Relaxed structures: BaCa2PSb

In BaCa2PSb, a fraction x of the Sb atoms was replaced by As. Every composition used one cell of 10 atoms with 2 of these sites, and the atoms and the lattice relaxed.

BaCa2PSb (P4mm), relaxed in SCAN (VASP):
{"group": "P4mm", "cell": {"a": 5.232, "c": 6.997}, "sites": [["Ba", "1a", 0, 0, 0.9995], ["Ca", "2c", 0, 0.5, 0.435], ["P", "1a", 0, 0, 0.5609], ["Sb", "1b", 0.5, 0.5, 0.1577]]}

BaCa2PSb (P4mm), relaxed in r2SCAN-L (VASP):
{"group": "P4mm", "cell": {"a": 5.2, "c": 6.976}, "sites": [["Ba", "1b", 0.5, 0.5, 0.9997], ["Ca", "2c", 0, 0.5, 0.4345], ["P", "1b", 0.5, 0.5, 0.5617], ["Sb", "1a", 0, 0, 0.1577]]}

Ba2Ca4P2SbAs (I4mm), relaxed in PBEsol (our DFT code):
{"group": "I4mm", "cell": {"a": 7.21, "c": 13.878}, "sites": [["As", "2a", 0, 0, 0.0928], ["Ba", "4b", 0, 0.5, 0.4999], ["Ca", "8c", 0.2455, 0.2455, 0.2139], ["P", "4b", 0, 0.5, 0.283], ["Sb", "2a", 0, 0, 0.5738]]}

Ba2Ca4P2SbAs (I4mm), relaxed in LDA (Quantum ESPRESSO):
{"group": "I4mm", "cell": {"a": 7.118, "c": 13.748}, "sites": [["As", "2a", 0, 0, 0.0925], ["Ba", "4b", 0, 0.5, 0.0006], ["Ca", "8c", 0.2455, 0.2455, 0.2134], ["P", "4b", 0, 0.5, 0.2833], ["Sb", "2a", 0, 0, 0.5742]]}

Ba2Ca4P2SbAs (I4mm), relaxed in SCAN (VASP):
{"group": "I4mm", "cell": {"a": 7.265, "c": 14.162}, "sites": [["As", "2a", 0, 0, 0.0941], ["Ba", "4b", 0, 0.5, 0.4988], ["Ca", "8c", 0.245, 0.245, 0.2134], ["P", "4b", 0, 0.5, 0.2837], ["Sb", "2a", 0, 0, 0.5755]]}

Ba2Ca4P2SbAs (I4mm), relaxed in r2SCAN-L (VASP):
{"group": "I4mm", "cell": {"a": 7.223, "c": 14.136}, "sites": [["As", "2a", 0, 0, 0.094], ["Ba", "4b", 0, 0.5, 0.4984], ["Ca", "8c", 0.2456, 0.2456, 0.2134], ["P", "4b", 0, 0.5, 0.284], ["Sb", "2a", 0, 0, 0.5755]]}

BaCa2PAs (P4mm), relaxed in LDA (Quantum ESPRESSO):
{"group": "P4mm", "cell": {"a": 4.911, "c": 7.008}, "sites": [["As", "1b", 0.5, 0.5, 0.1753], ["Ba", "1a", 0, 0, 0.9992], ["Ca", "2c", 0, 0.5, 0.4188], ["P", "1a", 0, 0, 0.576]]}

BaCa2PAs (P4mm), relaxed in SCAN (VASP):
{"group": "P4mm", "cell": {"a": 5.019, "c": 7.194}, "sites": [["As", "1b", 0.5, 0.5, 0.1789], ["Ba", "1a", 0, 0, 0.9955], ["Ca", "2c", 0, 0.5, 0.419], ["P", "1a", 0, 0, 0.5756]]}

BaCa2PAs (P4mm), relaxed in r2SCAN-L (VASP):
{"group": "P4mm", "cell": {"a": 4.998, "c": 7.16}, "sites": [["As", "1b", 0.5, 0.5, 0.1783], ["Ba", "1a", 0, 0, 0.9955], ["Ca", "2c", 0, 0.5, 0.4196], ["P", "1a", 0, 0, 0.5752]]}
